Relaxed structures: Ge2NPO

Films of Ge2NPO with (010) faces were cut to different thicknesses. Each has the bulk's composition, and bare surfaces. Indices refer to the conventional cell of the ordered crystal (Cc). The in-plane lattice was held at the bulk's, and all atoms relaxed.

The (010) surface of Ge2NPO (Cc), 6.2 Å film, relaxed in PBEsol (GPAW):
20
Lattice="5.6205 0.0024 0 -1.1258 9.4537 0 0 0 17.7716" pbc="T T F"
P 3.373 7.999 6.488
O 3.806 4.667 7.227
Ge 1.342 7.74 7.233
O 0.343 9.231 7.152
P 1.239 3.463 7.315
Ge 4.108 6.327 7.876
Ge 1.961 1.319 7.957
N 3.862 1.5 8.075
Ge 4.613 3.294 8.084
N 0.389 6.47 8.2
N 3.199 6.471 9.572
N 1.052 1.498 9.697
Ge 1.803 3.293 9.687
Ge 4.772 1.32 9.815
Ge 1.297 6.326 9.895
P 4.049 3.464 10.457
O 0.996 4.665 10.545
Ge 4.152 7.741 10.539
O 3.153 9.232 10.62
P 0.562 7.998 11.284

The (010) surface of Ge2NPO (Cc), 9.3 Å film, relaxed in PBEsol (GPAW):
30
Lattice="5.6205 0.0024 0 -1.1258 9.4537 0 0 0 20.8715" pbc="T T F"
P 3.461 7.917 6.292
O 0.366 9.141 6.725
Ge 1.404 7.654 6.931
N 3.874 1.537 7.213
Ge 2.141 1.261 7.289
O 3.858 4.659 7.261
Ge 4.172 6.337 7.818
P 1.065 3.175 7.875
Ge 4.372 3.091 8.039
N 0.461 6.474 8.001
N 3.255 6.6 9.493
Ge 1.383 6.332 9.661
Ge 1.688 3.128 10.158
P 3.949 3.55 10.297
O 4.354 0.067 10.382
O 0.981 4.793 10.49
P 0.576 8.275 10.574
Ge 3.935 7.856 10.714
Ge 4.757 1.606 11.211
N 1.008 1.872 11.378
Ge 0.999 7.816 12.832
N 3.834 1.749 12.871
P 3.313 7.903 12.996
Ge 1.925 1.608 13.054
Ge 4.388 5.99 13.583
O 0.485 9.385 13.611
N 0.5 6.262 13.658
Ge 4.777 2.929 13.941
O 3.74 4.416 14.146
P 1.213 3.189 14.579

The (010) surface of Ge2NPO (Cc), 12.4 Å film, relaxed in PBEsol (GPAW):
40
Lattice="5.6205 0.0024 0 -1.1258 9.4537 0 0 0 23.9713" pbc="T T F"
P 3.445 7.938 6.382
O 0.362 9.143 6.738
N 3.902 1.56 7.026
Ge 1.399 7.674 7.044
Ge 2.169 1.299 7.129
O 3.902 4.69 7.23
P 1.097 3.199 7.739
Ge 4.409 3.075 7.923
Ge 4.153 6.343 7.883
N 0.423 6.56 8.151
N 3.222 6.547 9.556
Ge 1.37 6.235 9.762
Ge 1.737 3.027 10.011
P 3.983 3.487 10.176
O 4.404 0.025 10.279
O 0.984 4.637 10.464
Ge 3.854 7.814 10.785
P 0.538 8.014 10.928
Ge 4.788 1.564 11.123
N 1.055 1.733 11.19
Ge 1.978 1.562 12.848
N 3.865 1.734 12.781
P 3.348 8.015 13.043
Ge 1.044 7.813 13.187
O 3.794 4.639 13.507
O 1.594 0.024 13.692
P 1.173 3.486 13.796
Ge 4.547 3.028 13.96
Ge 4.18 6.236 14.21
N 0.412 6.546 14.415
N 3.233 6.561 15.82
Ge 1.599 3.073 16.049
Ge 1.343 6.341 16.088
P 3.907 3.2 16.232
O 1.092 4.689 16.742
Ge 4.98 1.3 16.842
N 1.092 1.559 16.946
Ge 4.209 7.675 16.928
O 3.172 9.144 17.233
P 0.635 7.937 17.589
